Relaxed structures: CaH2ZnSiO5

In CaH2ZnSiO5, one O atom in 20 (site 5 of 5) was replaced by N, F or Cl. All runs used one cell of 40 atoms, in which the atoms and the lattice relaxed.

CaH2ZnSiO5 (Cc), relaxed in r2SCAN:
{"group": "Cc", "cell": {"a": 5.112, "b": 15.859, "c": 5.413, "beta": 103.3}, "sites": [["Ca", "4a", 0.0045, 0.0725, 0.0068], ["H", "4a", 0.3039, 0.0827, 0.5861], ["H", "4a", 0.4761, 0.0125, 0.76], ["O", "4a", 0.2608, 0.4547, 0.8129], ["O", "4a", 0.2853, 0.3405, 0.1843], ["O", "4a", 0.2955, 0.2927, 0.7137], ["O", "4a", 0.2975, 0.0418, 0.7221], ["O", "4a", 0.341, 0.1438, 0.3178], ["Si", "4a", 0.1691, 0.3618, 0.8855], ["Zn", "4a", 0.159, 0.2495, 0.367]]}

CaH2ZnSiO5 (Cc), relaxed in PBEsol:
{"group": "Cc", "cell": {"a": 5.084, "b": 15.834, "c": 5.401, "beta": 102.9}, "sites": [["Ca", "4a", 0.0074, 0.0718, 0.0067], ["H", "4a", 0.3033, 0.0829, 0.5803], ["H", "4a", 0.48, 0.0113, 0.7581], ["O", "4a", 0.258, 0.4559, 0.8111], ["O", "4a", 0.2883, 0.3411, 0.1873], ["O", "4a", 0.2946, 0.2924, 0.714], ["O", "4a", 0.2966, 0.0412, 0.7196], ["O", "4a", 0.3374, 0.1429, 0.3238], ["Si", "4a", 0.1688, 0.3623, 0.8877], ["Zn", "4a", 0.1582, 0.2499, 0.3674]]}

CaH2ZnSiO5 (Cc), relaxed in r2SCAN+D3(BJ)-ATM:
{"group": "Cc", "cell": {"a": 5.096, "b": 15.798, "c": 5.403, "beta": 103.29}, "sites": [["Ca", "4a", 0.0054, 0.0725, 0.0069], ["H", "4a", 0.3035, 0.0831, 0.5861], ["H", "4a", 0.4773, 0.0128, 0.7603], ["O", "4a", 0.2605, 0.4551, 0.8122], ["O", "4a", 0.2866, 0.3405, 0.1841], ["O", "4a", 0.2945, 0.2925, 0.713], ["O", "4a", 0.298, 0.0422, 0.7229], ["O", "4a", 0.3401, 0.1436, 0.3185], ["Si", "4a", 0.1689, 0.362, 0.8854], ["Zn", "4a", 0.1578, 0.2497, 0.3666]]}

CaH2ZnSiO5 (Cc), relaxed in PBE0:
{"group": "Cc", "cell": {"a": 5.127, "b": 15.946, "c": 5.415, "beta": 103.25}, "sites": [["Ca", "4a", 0.4969, 0.4277, 0.4937], ["H", "4a", 0.0264, 0.488, 0.7411], ["H", "4a", 0.195, 0.4181, 0.9146], ["O", "4a", 0.1574, 0.3561, 0.1818], ["O", "4a", 0.2031, 0.2069, 0.7847], ["O", "4a", 0.2031, 0.4588, 0.7804], ["O", "4a", 0.2167, 0.1592, 0.3152], ["O", "4a", 0.2393, 0.0459, 0.6865], ["Si", "4a", 0.3304, 0.1382, 0.6139], ["Zn", "4a", 0.339, 0.2508, 0.132]]}

N substituting for O (site 5 of 5) in CaH2ZnSiO5 (Cc), 1 in 20, spin-polarized, relaxed in r2SCAN:
40
Lattice="3.8986 0.0052 5.2577 -6.4003 -0.0021 5.2602 2.569 -7.9662 -0.0043" pbc="T T T"
O 0.692 -7.292 1.433
O 0.68 -3.316 1.484
H 0.489 -6.648 2.153
Ca -0.665 -1.147 2.599
Si 3.434 -5.756 3.209
Si -1.641 -5.745 3.223
Zn 0.92 -3.985 3.322
O 2.857 -7.222 3.584
O -0.041 -5.675 3.571
H -3.384 -0.185 3.896
H 1.811 -0.217 3.887
O -2.46 -4.612 4.114
O 2.598 -4.649 4.121
O -2.52 -0.652 4.101
O 2.66 -0.682 4.1
O 0.092 -2.518 4.28
H -2.73 -1.313 4.8
H 2.436 -1.333 4.809
Ca -3.795 -6.866 5.23
Ca 1.281 -6.804 5.226
Zn -2.219 -3.963 5.946
Si -4.828 -2.211 5.884
Si 0.311 -2.181 5.855
Zn 2.891 -3.961 5.951
O 1.908 -2.278 6.208
O -0.244 -0.705 6.232
O -3.24 -2.311 6.258
O -5.385 -0.74 6.283
H 3.723 -7.745 6.487
H -1.428 -7.805 6.561
O -0.554 -7.343 6.742
O -0.557 -3.266 6.764
O -3.109 -5.428 6.885
O 2.037 -5.419 6.901
H -0.718 -6.751 7.515
Ca -1.86 -1.171 7.848
Zn -0.323 -3.999 8.6
N -1.281 -5.659 8.821
O 1.699 -7.217 8.864
O -1.116 -2.497 9.555

N substituting for O (site 5 of 5) in CaH2ZnSiO5 (Cc), 1 in 20, spin-polarized, relaxed in PBEsol:
40
Lattice="3.8917 0.0079 5.2648 -6.3452 -0.0046 5.2348 2.5494 -7.9467 0.0027" pbc="T T T"
O 0.692 -7.28 1.446
O 0.686 -3.312 1.486
H 0.484 -6.624 2.182
Ca -0.671 -1.135 2.595
Si 3.433 -5.755 3.208
Si -1.619 -5.741 3.206
Zn 0.931 -3.969 3.324
O -0.006 -5.675 3.538
O 2.87 -7.229 3.61
H -3.373 -0.163 3.893
H 1.783 -0.196 3.892
O -2.436 -4.603 4.103
O 2.603 -4.635 4.123
O 2.652 -0.669 4.11
O -2.49 -0.643 4.104
O 0.089 -2.506 4.264
H -2.702 -1.309 4.824
H 2.429 -1.329 4.84
Ca -3.778 -6.86 5.2
Ca 1.269 -6.796 5.23
Si -4.782 -2.197 5.849
Si 0.331 -2.168 5.843
Zn -2.19 -3.952 5.926
Zn 2.9 -3.959 5.952
O -3.18 -2.282 6.212
O 1.941 -2.261 6.179
O -0.206 -0.682 6.238
O -5.338 -0.719 6.259
H 3.697 -7.742 6.503
H -1.409 -7.794 6.551
O -0.521 -7.33 6.751
O -0.536 -3.26 6.757
O -3.085 -5.42 6.853
O 2.035 -5.414 6.887
H -0.705 -6.723 7.559
Ca -1.837 -1.156 7.834
Zn -0.312 -4.001 8.589
N -1.212 -5.684 8.715
O 1.733 -7.222 8.874
O -1.092 -2.49 9.525

N substituting for O (site 5 of 5) in CaH2ZnSiO5 (Cc), 1 in 20, spin-polarized, relaxed in r2SCAN+D3(BJ)-ATM:
40
Lattice="3.8856 0.0054 5.2476 -6.381 -0.0033 5.2516 2.5599 -7.9345 -0.0042" pbc="T T T"
O 0.686 -7.258 1.427
O 0.683 -3.308 1.484
H 0.486 -6.615 2.15
Ca -0.669 -1.142 2.594
Si -1.637 -5.724 3.219
Si 3.425 -5.736 3.204
Zn 0.921 -3.966 3.319
O 2.85 -7.201 3.58
O -0.037 -5.656 3.56
H -3.38 -0.189 3.89
H 1.797 -0.219 3.875
O -2.447 -4.588 4.108
O 2.593 -4.63 4.117
O -2.516 -0.658 4.091
O 2.648 -0.687 4.083
O 0.085 -2.508 4.273
H -2.722 -1.316 4.793
H 2.427 -1.336 4.796
Ca -3.792 -6.841 5.223
Ca 1.272 -6.779 5.214
Si 0.311 -2.171 5.846
Zn -2.208 -3.951 5.938
Zn 2.886 -3.95 5.942
Si -4.812 -2.202 5.876
O -3.226 -2.3 6.247
O 1.907 -2.267 6.193
O -0.243 -0.696 6.225
O -5.369 -0.732 6.278
H -1.433 -7.77 6.548
H 3.702 -7.711 6.474
O -0.557 -7.307 6.723
O -0.551 -3.256 6.754
O -3.106 -5.408 6.874
O 2.021 -5.4 6.889
H -0.715 -6.714 7.497
Ca -1.859 -1.166 7.834
Zn -0.318 -3.981 8.587
N -1.274 -5.638 8.812
O 1.691 -7.194 8.853
O -1.12 -2.487 9.54

N substituting for O (site 5 of 5) in CaH2ZnSiO5 (Cc), 1 in 20, spin-polarized, relaxed in PBE0:
40
Lattice="3.9118 0.0014 5.2624 -6.4209 -0.0008 5.2641 2.5814 -8.0102 -0.0013" pbc="T T T"
O 0.696 -7.347 1.454
O 0.678 -3.328 1.477
H 0.486 -6.699 2.163
Ca -0.658 -1.149 2.603
Si -1.645 -5.775 3.226
Si 3.448 -5.786 3.215
Zn 0.915 -4.012 3.322
O 2.874 -7.253 3.585
O -0.047 -5.705 3.574
H -3.385 -0.179 3.903
H 1.828 -0.21 3.893
O 2.602 -4.683 4.118
O -2.463 -4.638 4.109
O 2.669 -0.681 4.109
O -2.531 -0.649 4.113
O 0.102 -2.53 4.28
H -2.748 -1.309 4.805
H 2.438 -1.333 4.81
Ca -3.797 -6.909 5.248
Ca 1.3 -6.849 5.23
Si -4.844 -2.224 5.888
Si 0.312 -2.196 5.856
Zn -2.234 -3.982 5.951
Zn 2.89 -3.981 5.955
O 1.907 -2.295 6.211
O -0.243 -0.721 6.234
O -3.258 -2.328 6.265
O -5.396 -0.753 6.29
H 3.749 -7.804 6.504
H -1.424 -7.864 6.57
O -0.554 -7.4 6.75
O -0.56 -3.28 6.759
O -3.097 -5.466 6.894
O 2.053 -5.456 6.907
H -0.719 -6.798 7.502
Ca -1.857 -1.178 7.855
Zn -0.313 -4.014 8.603
O 1.704 -7.247 8.873
N -1.293 -5.675 8.871
O -1.111 -2.508 9.563

N substituting for O (site 5 of 5) in CaH2ZnSiO5 (Cc), 1 in 20, spin-polarized, relaxed in HSE06:
40
Lattice="3.9139 0.0015 5.2642 -6.4234 -0.0007 5.2653 2.5825 -8.0151 -0.0012" pbc="T T T"
O 0.697 -7.352 1.454
O 0.678 -3.329 1.478
H 0.486 -6.704 2.163
Ca -0.657 -1.149 2.604
Si -1.645 -5.778 3.227
Si 3.449 -5.79 3.216
Zn 0.916 -4.014 3.323
O 2.875 -7.257 3.586
O -0.047 -5.708 3.575
H -3.385 -0.177 3.903
H 1.831 -0.21 3.895
O 2.603 -4.687 4.119
O -2.465 -4.643 4.11
O 2.671 -0.682 4.111
O -2.532 -0.649 4.114
O 0.103 -2.531 4.282
H -2.75 -1.309 4.805
H 2.439 -1.333 4.812
Ca -3.797 -6.912 5.248
Ca 1.302 -6.853 5.231
Si -4.846 -2.225 5.889
Si 0.312 -2.197 5.858
Zn -2.236 -3.984 5.953
Zn 2.891 -3.983 5.957
O 1.908 -2.296 6.213
O -0.242 -0.722 6.236
O -3.26 -2.33 6.267
O -5.397 -0.753 6.291
H 3.752 -7.809 6.506
H -1.423 -7.87 6.572
O -0.554 -7.405 6.753
O -0.56 -3.28 6.761
O -3.099 -5.469 6.895
O 2.055 -5.46 6.91
H -0.72 -6.803 7.505
Ca -1.856 -1.179 7.857
Zn -0.313 -4.016 8.606
O 1.707 -7.251 8.875
N -1.293 -5.679 8.872
O -1.11 -2.509 9.566

F substituting for O (site 5 of 5) in CaH2ZnSiO5 (Cc), 1 in 20, relaxed in r2SCAN:
40
Lattice="3.8739 -0.0211 5.3079 -6.3745 0.0043 5.3205 2.5819 -8.0138 0.0142" pbc="T T T"
O 0.995 -0.788 1.022
O 0.738 -7.313 1.481
O 0.656 -3.375 1.511
H 0.508 -6.678 2.202
Ca -0.688 -1.176 2.607
Si -1.651 -5.878 3.291
Si 3.399 -5.815 3.343
Zn 0.868 -4.017 3.375
O -0.056 -5.736 3.635
O 2.905 -7.299 3.675
H -3.386 -0.205 3.94
H 1.807 -0.219 3.916
O 2.681 -0.625 4.148
O 2.552 -4.722 4.208
O -2.495 -0.633 4.152
O -2.574 -4.913 4.293
O 0.082 -2.508 4.293
H -2.679 -1.321 4.828
H 2.469 -1.305 4.842
Ca 1.276 -6.875 5.305
Ca -3.692 -6.889 5.358
Si -4.84 -2.273 5.941
Si 0.306 -2.166 5.867
Zn -2.183 -3.993 6.03
Zn 2.803 -4.014 6.079
O 1.916 -2.261 6.179
O -3.255 -2.365 6.341
O -0.258 -0.702 6.274
H -1.45 -7.955 6.594
H 3.75 -7.791 6.56
O -0.594 -7.434 6.768
O -0.519 -3.272 6.799
O 1.983 -5.511 7.034
O -2.861 -5.516 7.093
H -0.893 -6.613 7.186
Ca -1.887 -1.226 7.929
Zn 0.28 -3.502 8.638
O 1.713 -7.399 8.959
F -1.432 -5.715 9.25
O -1.159 -2.596 9.66

F substituting for O (site 5 of 5) in CaH2ZnSiO5 (Cc), 1 in 20, relaxed in PBEsol:
40
Lattice="3.8684 -0.0162 5.3192 -6.3277 0.0038 5.3042 2.5646 -7.9934 0.0168" pbc="T T T"
O 0.743 -7.306 1.501
O 0.669 -3.372 1.508
H 0.507 -6.655 2.235
Ca -0.681 -1.162 2.61
Si -1.632 -5.866 3.266
Si 3.401 -5.803 3.347
Zn 0.871 -3.998 3.377
O -0.022 -5.74 3.593
O 2.921 -7.299 3.697
H -3.378 -0.207 3.936
H 1.787 -0.186 3.943
O -2.475 -0.66 4.148
O 2.549 -4.7 4.208
O 2.68 -0.607 4.172
O -2.542 -4.874 4.271
O 0.079 -2.491 4.29
H -2.666 -1.336 4.862
H 2.467 -1.298 4.882
Ca 1.267 -6.87 5.298
Ca -3.675 -6.877 5.35
Si -4.795 -2.259 5.914
Si 0.327 -2.147 5.869
Zn -2.145 -3.984 6.022
Zn 2.81 -4.007 6.082
O 1.949 -2.238 6.174
O -3.192 -2.333 6.286
O -5.324 -0.762 6.338
O -0.226 -0.673 6.292
H -1.46 -7.965 6.575
H 3.729 -7.784 6.584
O -0.585 -7.42 6.753
O -0.491 -3.262 6.809
O 1.975 -5.506 7.014
H -0.918 -6.584 7.144
O -2.803 -5.523 7.068
Ca -1.876 -1.191 7.925
Zn 0.256 -3.52 8.638
O 1.731 -7.385 8.978
F -1.378 -5.683 9.245
O -1.142 -2.565 9.637

F substituting for O (site 5 of 5) in CaH2ZnSiO5 (Cc), 1 in 20, relaxed in r2SCAN+D3(BJ)-ATM:
40
Lattice="3.8603 -0.0215 5.2997 -6.3475 0.0055 5.3089 2.573 -7.9826 0.0148" pbc="T T T"
O 0.989 -0.782 1.022
O 0.731 -7.278 1.475
O 0.662 -3.37 1.509
H 0.505 -6.645 2.2
Ca -0.693 -1.171 2.601
Si -1.644 -5.858 3.286
Si 3.391 -5.793 3.337
Zn 0.871 -3.998 3.369
O -0.05 -5.716 3.626
O 2.899 -7.276 3.673
H -3.379 -0.205 3.938
H 1.793 -0.221 3.906
O -2.484 -0.631 4.149
O 2.669 -0.627 4.134
O 2.549 -4.7 4.204
O -2.565 -4.897 4.288
O 0.077 -2.496 4.283
H -2.664 -1.318 4.827
H 2.461 -1.305 4.832
Ca -3.684 -6.861 5.346
Ca 1.271 -6.847 5.296
Si -4.818 -2.264 5.926
Si 0.308 -2.157 5.855
Zn -2.168 -3.98 6.016
Zn 2.798 -4.002 6.072
O 1.919 -2.248 6.156
O -3.233 -2.352 6.322
O -0.254 -0.696 6.268
H -1.447 -7.917 6.586
H 3.728 -7.76 6.551
O -0.589 -7.398 6.758
O -0.506 -3.269 6.784
O 1.971 -5.491 7.024
O -2.854 -5.493 7.077
H -0.879 -6.579 7.183
Ca -1.881 -1.224 7.915
Zn 0.308 -3.467 8.621
O 1.71 -7.378 8.947
F -1.412 -5.689 9.223
O -1.154 -2.592 9.64

F substituting for O (site 5 of 5) in CaH2ZnSiO5 (Cc), 1 in 20, relaxed in HSE06:
40
Lattice="3.8929 -0.0188 5.3124 -6.4051 0.0042 5.3244 2.5923 -8.0679 0.012" pbc="T T T"
O 1.006 -0.802 1.027
O 0.743 -7.368 1.489
O 0.652 -3.387 1.503
H 0.504 -6.733 2.202
Ca -0.682 -1.178 2.612
Si -1.661 -5.914 3.286
Si 3.406 -5.853 3.344
Zn 0.857 -4.046 3.374
O -0.067 -5.77 3.631
O 2.91 -7.335 3.674
H -3.392 -0.195 3.938
H 1.83 -0.211 3.929
O 2.557 -4.756 4.198
O -2.511 -0.628 4.154
O 2.696 -0.62 4.166
O -2.588 -4.948 4.284
O 0.098 -2.517 4.294
H -2.702 -1.319 4.819
H 2.476 -1.3 4.851
Ca 1.285 -6.929 5.309
Ca -3.689 -6.945 5.365
Si 0.308 -2.174 5.87
Zn -2.199 -4.015 6.038
Si -4.862 -2.288 5.95
Zn 2.809 -4.032 6.076
O 1.916 -2.276 6.19
O -0.256 -0.711 6.273
O -3.282 -2.388 6.358
H -1.446 -8.029 6.597
H 3.784 -7.845 6.564
O -0.603 -7.497 6.772
O -0.525 -3.276 6.799
O 1.999 -5.547 7.032
O -2.863 -5.558 7.1
H -0.915 -6.687 7.189
Ca -1.886 -1.225 7.934
Zn 0.261 -3.541 8.643
O 1.724 -7.433 8.958
F -1.462 -5.758 9.269
O -1.149 -2.596 9.67

Cl substituting for O (site 5 of 5) in CaH2ZnSiO5 (Cc), 1 in 20, relaxed in r2SCAN:
40
Lattice="3.9918 -0.0509 5.3533 -6.4262 0.0171 5.2614 2.6572 -8.1077 0.0607" pbc="T T T"
O 1.071 -0.834 1.136
O 0.812 -7.47 1.497
O 0.628 -3.407 1.478
H 0.58 -6.811 2.199
Ca -0.725 -1.219 2.614
Si -1.584 -5.933 3.277
Si 3.277 -5.849 3.3
Zn 0.838 -4.07 3.346
O 0.024 -5.843 3.584
O 2.892 -7.35 3.66
H 1.962 -0.286 3.922
H -3.402 -0.185 3.927
O 2.508 -4.761 4.233
O 2.81 -0.692 4.196
O -2.519 -0.603 4.172
O -2.4 -4.889 4.274
O 0.13 -2.532 4.272
H -2.723 -1.309 4.819
H 2.547 -1.375 4.879
Ca -3.549 -7.097 5.43
Ca 1.35 -6.964 5.364
Si 0.358 -2.196 5.848
Si -4.829 -2.299 5.937
Zn -2.154 -4.027 6.033
Zn 2.868 -4.063 6.109
O 1.975 -2.306 6.161
O -0.198 -0.723 6.237
O -3.259 -2.428 6.385
H 3.934 -7.936 6.591
H -1.336 -8.094 6.713
O -0.467 -7.585 6.841
O -0.477 -3.284 6.792
O -3.077 -5.496 7.005
O 2.136 -5.605 7.063
H -0.646 -6.895 7.499
Ca -1.782 -1.287 7.912
Zn 0.491 -3.487 8.631
O 1.866 -7.478 8.993
Cl -1.139 -5.573 9.19
O -0.956 -2.535 9.678

Cl substituting for O (site 5 of 5) in CaH2ZnSiO5 (Cc), 1 in 20, relaxed in PBEsol:
40
Lattice="3.9772 -0.0453 5.3668 -6.3668 0.0111 5.2479 2.6297 -8.0786 0.066" pbc="T T T"
O 1.072 -0.809 1.14
O 0.799 -7.459 1.521
O 0.638 -3.398 1.484
H 0.566 -6.784 2.238
Ca -0.718 -1.21 2.616
Si -1.566 -5.917 3.263
Si 3.267 -5.837 3.3
Zn 0.843 -4.051 3.354
O 0.056 -5.841 3.554
O 2.911 -7.351 3.683
H -3.389 -0.192 3.937
H 1.918 -0.241 3.949
O -2.366 -4.835 4.249
O 2.505 -4.744 4.248
O 2.784 -0.664 4.21
O -2.49 -0.63 4.179
O 0.123 -2.516 4.272
H 2.527 -1.363 4.911
H -2.694 -1.326 4.867
Ca -3.556 -7.085 5.423
Ca 1.34 -6.954 5.361
Si -4.778 -2.287 5.909
Si 0.376 -2.181 5.852
Zn -2.117 -4.024 6.029
Zn 2.867 -4.058 6.124
O 2.005 -2.285 6.15
O -3.187 -2.393 6.326
O -0.164 -0.697 6.26
H 3.886 -7.931 6.629
H -1.347 -8.081 6.704
O -0.452 -7.568 6.839
O -0.453 -3.276 6.804
O -3.056 -5.489 6.98
O 2.122 -5.604 7.054
H -0.63 -6.866 7.506
Ca -1.769 -1.261 7.913
Zn 0.494 -3.468 8.627
O 1.874 -7.459 9.028
Cl -1.072 -5.555 9.13
O -0.95 -2.521 9.66

Cl substituting for O (site 5 of 5) in CaH2ZnSiO5 (Cc), 1 in 20, relaxed in r2SCAN+D3(BJ)-ATM:
40
Lattice="3.9748 -0.0474 5.3433 -6.3977 0.017 5.2508 2.6431 -8.0753 0.0577" pbc="T T T"
O 1.063 -0.828 1.135
O 0.802 -7.433 1.486
O 0.632 -3.402 1.475
H 0.574 -6.777 2.191
Ca -0.729 -1.214 2.607
Si -1.577 -5.916 3.271
Si 3.266 -5.827 3.295
Zn 0.837 -4.052 3.339
O 0.03 -5.827 3.57
O 2.89 -7.329 3.658
H 1.938 -0.273 3.913
H -3.394 -0.193 3.924
O 2.497 -4.742 4.232
O 2.789 -0.681 4.178
O -2.507 -0.606 4.167
O -2.386 -4.878 4.274
O 0.122 -2.521 4.262
H -2.704 -1.311 4.817
H 2.533 -1.363 4.865
Ca -3.543 -7.065 5.413
Ca 1.338 -6.933 5.35
Si 0.358 -2.185 5.835
Si -4.807 -2.29 5.922
Zn -2.137 -4.016 6.025
Zn 2.858 -4.048 6.099
O 1.976 -2.288 6.138
O -0.197 -0.714 6.229
O -3.237 -2.415 6.367
H 3.906 -7.899 6.574
H -1.342 -8.056 6.696
O -0.474 -7.543 6.818
O -0.466 -3.277 6.78
O -3.078 -5.471 6.99
O 2.118 -5.582 7.051
H -0.647 -6.856 7.48
Ca -1.782 -1.279 7.897
Zn 0.509 -3.456 8.614
O 1.858 -7.456 8.975
Cl -1.124 -5.538 9.157
O -0.957 -2.523 9.656

Cl substituting for O (site 5 of 5) in CaH2ZnSiO5 (Cc), 1 in 20, relaxed in HSE06:
40
Lattice="4.0129 -0.0572 5.3594 -6.4653 0.0195 5.2712 2.679 -8.159 0.0641" pbc="T T T"
O 1.086 -0.843 1.138
O 0.822 -7.523 1.513
O 0.626 -3.41 1.479
H 0.585 -6.864 2.205
Ca -0.715 -1.217 2.622
Si -1.594 -5.96 3.28
Si 3.291 -5.886 3.302
Zn 0.836 -4.092 3.353
O 0.011 -5.863 3.59
O 2.891 -7.379 3.665
H 2.009 -0.309 3.937
H -3.413 -0.17 3.924
O 2.526 -4.788 4.222
O 2.845 -0.716 4.224
O -2.541 -0.597 4.172
O -2.425 -4.919 4.268
O 0.138 -2.542 4.28
H -2.756 -1.309 4.801
H 2.569 -1.395 4.901
Ca -3.546 -7.147 5.444
Ca 1.367 -7.02 5.379
Si 0.358 -2.209 5.856
Zn -2.179 -4.045 6.038
Si -4.859 -2.308 5.953
Zn 2.881 -4.087 6.112
O 1.973 -2.329 6.174
O -0.194 -0.736 6.245
O -3.293 -2.449 6.405
H 3.974 -7.999 6.609
H -1.32 -8.155 6.731
O -0.49 -3.29 6.798
O -0.46 -7.647 6.869
O -3.072 -5.541 7.018
O 2.154 -5.641 7.069
H -0.648 -6.955 7.517
Ca -1.781 -1.296 7.924
Zn 0.456 -3.539 8.643
O 1.884 -7.513 9.005
Cl -1.162 -5.638 9.218
O -0.959 -2.551 9.699
